Relaxed structures: ScCu2Zn10

One point defect at a time was put into ScCu2Zn10: Zn vacancy (12-fold site); Zn vacancy (14-fold site); B interstitial. The perfect cell has 26 atoms. Its lattice was held, and the atoms relaxed.

ScCu2Zn10 (P-1), relaxed in r2SCAN:
{"group": "P-1", "cell": {"a": 4.948, "b": 6.585, "c": 6.606, "alpha": 81.91, "beta": 68.0, "gamma": 67.93}, "sites": [["Cu", "1c", 0, 0.5, 0], ["Cu", "1e", 0.5, 0.5, 0], ["Sc", "1a", 0, 0, 0], ["Zn", "1b", 0, 0, 0.5], ["Zn", "1f", 0.5, 0, 0.5], ["Zn", "2i", 0.0072, 0.6447, 0.3406], ["Zn", "2i", 0.2864, 0.2174, 0.2102], ["Zn", "2i", 0.348, 0.6446, 0.6591], ["Zn", "2i", 0.4965, 0.2174, 0.7898]]}

ScCu2Zn10 (P-1), relaxed in PBEsol:
{"group": "P-1", "cell": {"a": 4.932, "b": 6.552, "c": 6.574, "alpha": 81.88, "beta": 67.97, "gamma": 67.89}, "sites": [["Cu", "1c", 0, 0.5, 0], ["Cu", "1e", 0.5, 0.5, 0], ["Sc", "1a", 0, 0, 0], ["Zn", "1b", 0, 0, 0.5], ["Zn", "1f", 0.5, 0, 0.5], ["Zn", "2i", 0.0073, 0.6451, 0.3402], ["Zn", "2i", 0.2869, 0.2168, 0.2098], ["Zn", "2i", 0.3476, 0.6451, 0.6595], ["Zn", "2i", 0.4966, 0.2167, 0.7902]]}

A neutral Zn vacancy (12-fold site) in ScCu2Zn10 (P-1), 26-atom cell, relaxed in r2SCAN:
25
Lattice="2.4741 6.1031 0 -2.4741 0 6.125 7.4223 -6.1031 0" pbc="T T T"
Sc 4.961 -0.02 0.019
Cu 6.17 3.034 0.021
Zn 2.459 1.237 1.159
Zn 2.425 -1.339 1.316
Zn 7.468 -1.316 1.286
Zn 7.449 1.336 1.323
Zn 0.084 2.162 2.044
Zn 2.442 3.945 2.04
Zn 4.968 -2.156 2.075
Zn 4.89 2.162 2.078
Zn 3.686 0.002 3.077
Zn 6.196 0.001 3.065
Zn -1.204 0.099 3.175
Zn 1.22 0.079 3.181
Zn 4.894 -3.911 4.022
Zn 2.424 -2.164 4.033
Zn 2.484 2.199 4.036
Zn 0.065 3.903 4.034
Zn 4.967 -1.349 4.825
Zn -0.008 -1.284 4.893
Zn 4.939 1.318 4.852
Cu -1.214 2.992 6.044
Cu 3.715 -3.048 6.118
Sc 7.416 0.009 6.101
Cu 1.224 2.987 6.096

A neutral Zn vacancy (12-fold site) in ScCu2Zn10 (P-1), 26-atom cell, relaxed in PBEsol:
25
Lattice="2.466 6.0707 0 -2.466 0 6.0938 7.3981 -6.0707 0" pbc="T T T"
Sc 4.955 -0.019 0.019
Cu 6.152 3.022 0.024
Zn 2.449 1.198 1.103
Zn 2.411 -1.347 1.331
Zn 7.448 -1.306 1.277
Zn 7.427 1.325 1.314
Zn 0.087 2.145 2.029
Zn 2.428 3.928 2.03
Zn 4.957 -2.14 2.062
Zn 4.87 2.142 2.063
Zn 6.176 -0.001 3.048
Zn 3.673 0.009 3.053
Zn -1.2 0.102 3.17
Zn 1.218 0.093 3.174
Zn 4.882 -3.893 4.003
Zn 2.411 -2.147 4.017
Zn 2.475 2.193 4.022
Zn 0.07 3.876 4.012
Zn 4.948 -1.337 4.799
Zn 4.921 1.307 4.828
Zn -0.006 -1.248 4.894
Cu -1.211 2.975 6.01
Cu 3.703 -3.031 6.086
Sc 7.382 0.004 6.068
Cu 1.22 2.974 6.066

A neutral Zn vacancy (14-fold site) in ScCu2Zn10 (P-1), 26-atom cell, relaxed in r2SCAN:
25
Lattice="2.4741 6.1031 0 -2.4741 0 6.125 7.4223 -6.1031 0" pbc="T T T"
Sc 7.412 -6.074 0.03
Cu 3.713 -3.054 0.002
Cu 6.188 -3.047 0.006
Sc 4.952 -0.008 0.008
Zn 2.459 -1.309 1.276
Zn 7.44 -1.327 1.262
Zn 2.451 1.375 1.341
Zn 7.436 1.369 1.326
Zn 4.947 -2.187 2.085
Zn 4.946 2.162 2.076
Zn 2.473 3.935 2.078
Zn 6.201 -6.077 3.033
Zn 6.188 -0.031 3.048
Zn 1.226 0.043 3.061
Zn 3.71 -0.011 3.06
Zn 4.933 -3.945 4.047
Zn 2.455 -2.164 4.029
Zn 2.491 2.159 4.027
Zn 0.029 3.927 4.014
Zn 0.01 -1.343 4.825
Zn 4.939 -1.339 4.824
Zn -0.02 1.27 4.898
Zn 4.957 1.311 4.863
Cu 6.193 -3.045 6.094
Cu 1.235 3.04 6.099

A neutral Zn vacancy (14-fold site) in ScCu2Zn10 (P-1), 26-atom cell, relaxed in PBEsol:
25
Lattice="2.466 6.0707 0 -2.466 0 6.0938 7.3981 -6.0707 0" pbc="T T T"
Sc 7.388 -6.044 0.027
Cu 3.701 -3.037 0.002
Cu 6.17 -3.036 0.005
Sc 4.936 -0.007 0.008
Zn 2.452 -1.299 1.268
Zn 7.414 -1.324 1.263
Zn 2.441 1.364 1.33
Zn 7.413 1.353 1.312
Zn 4.938 -2.173 2.073
Zn 4.931 2.148 2.063
Zn 2.46 3.919 2.065
Zn 6.182 -6.04 3.017
Zn 1.22 0.043 3.041
Zn 3.698 -0.011 3.044
Zn 6.169 -0.028 3.035
Zn 4.924 -3.926 4.029
Zn 2.45 -2.148 4.014
Zn 2.475 2.147 4.009
Zn 0.025 3.899 3.987
Zn 0.01 -1.33 4.802
Zn 4.922 -1.323 4.808
Zn 4.939 1.303 4.835
Zn -0.017 1.262 4.873
Cu 6.17 -3.031 6.066
Cu 1.23 3.027 6.071

A neutral B interstitial in ScCu2Zn10 (P-1), 26-atom cell, relaxed in r2SCAN:
27
Lattice="2.4741 6.1031 0 -2.4741 0 6.125 7.4223 -6.1031 0" pbc="T T T"
Sc 4.869 -0.063 0.076
Cu 1.216 3.045 0.074
Cu 3.654 3.033 0.084
Cu 6.112 3.007 0.087
Zn 7.296 -1.386 1.307
Zn 2.388 -1.298 1.264
Zn 7.381 1.269 1.319
Zn 2.414 1.346 1.415
Zn 7.401 -3.96 2.071
Zn 4.838 -2.241 2.121
Zn 4.812 2.141 2.128
Zn 2.413 3.91 2.153
Zn 3.65 -0.099 3.073
Zn 1.174 -0.035 3.092
Zn 1.207 6.016 3.06
Zn 6.143 0.049 3.162
B 3.634 -3.669 3.85
Zn 5.611 -3.898 3.946
Zn 2.214 -2.141 4.072
Zn 2.351 2.106 4.105
Zn 0.034 3.941 4.082
Zn -0.079 -1.411 4.855
Zn 4.902 -1.408 4.853
Zn 4.687 1.187 4.941
Zn 0.079 1.162 5.026
Cu 3.662 -3.183 6.004
Sc 7.374 0.01 6.115

A neutral B interstitial in ScCu2Zn10 (P-1), 26-atom cell, relaxed in PBEsol:
27
Lattice="2.466 6.0707 0 -2.466 0 6.0938 7.3981 -6.0707 0" pbc="T T T"
Sc 4.85 -0.066 0.077
Cu 1.212 3.033 0.076
Cu 3.643 3.016 0.08
Cu 6.095 2.997 0.086
Zn 7.259 -1.375 1.3
Zn 2.379 -1.282 1.25
Zn 7.353 1.263 1.318
Zn 2.407 1.342 1.411
Zn 7.376 -3.941 2.058
Zn 4.815 -2.227 2.116
Zn 4.798 2.128 2.112
Zn 2.412 3.896 2.134
Zn 1.204 5.981 3.038
Zn 3.641 -0.099 3.053
Zn 1.172 -0.032 3.076
Zn 6.128 0.056 3.158
B 3.619 -3.669 3.832
Zn 5.597 -3.878 3.927
Zn 2.217 -2.127 4.052
Zn 2.348 2.093 4.084
Zn 0.03 3.926 4.065
Zn -0.077 -1.403 4.825
Zn 4.883 -1.401 4.829
Zn 4.664 1.169 4.927
Zn 0.082 1.147 5.008
Cu 3.654 -3.176 5.969
Sc 7.346 0.018 6.078
